Relaxed structures: Ti2Ni2GeSi

In Ti2Ni2GeSi, a fraction x of the Ge atoms was replaced by Pt. Every composition used one cell of 12 atoms with 2 of these sites, and the atoms and the lattice relaxed.

Ti4Ni4PtGeSi2 (Pm), relaxed in r2SCAN (VASP):
{"group": "Pm", "cell": {"a": 6.252, "b": 3.634, "c": 7.201, "beta": 92.63}, "sites": [["Ge", "1a", 0.7499, 0, 0.6245], ["Ni", "1a", 0.1267, 0, 0.5875], ["Ni", "1a", 0.6431, 0, 0.9416], ["Ni", "1b", 0.3763, 0.5, 0.0476], ["Ni", "1b", 0.8462, 0.5, 0.433], ["Pt", "1b", 0.2436, 0.5, 0.3739], ["Si", "1a", 0.2699, 0, 0.8852], ["Si", "1b", 0.7433, 0.5, 0.1175], ["Ti", "1a", 0.0353, 0, 0.1801], ["Ti", "1a", 0.53, 0, 0.3014], ["Ti", "1b", 0.4582, 0.5, 0.6821], ["Ti", "1b", 0.9775, 0.5, 0.8255]]}

Ti2Ni2PtSi (P21/m), relaxed in r2SCAN (VASP):
{"group": "P2_1/m", "cell": {"a": 6.289, "b": 3.517, "c": 7.512, "beta": 95.35}, "sites": [["Ni", "2e", 0.1333, 0.25, 0.5912], ["Ni", "2e", 0.3703, 0.75, 0.0571], ["Pt", "2e", 0.2668, 0.75, 0.3784], ["Si", "2e", 0.2543, 0.25, 0.889], ["Ti", "2e", 0.0471, 0.25, 0.1777], ["Ti", "2e", 0.4474, 0.75, 0.7007]]}
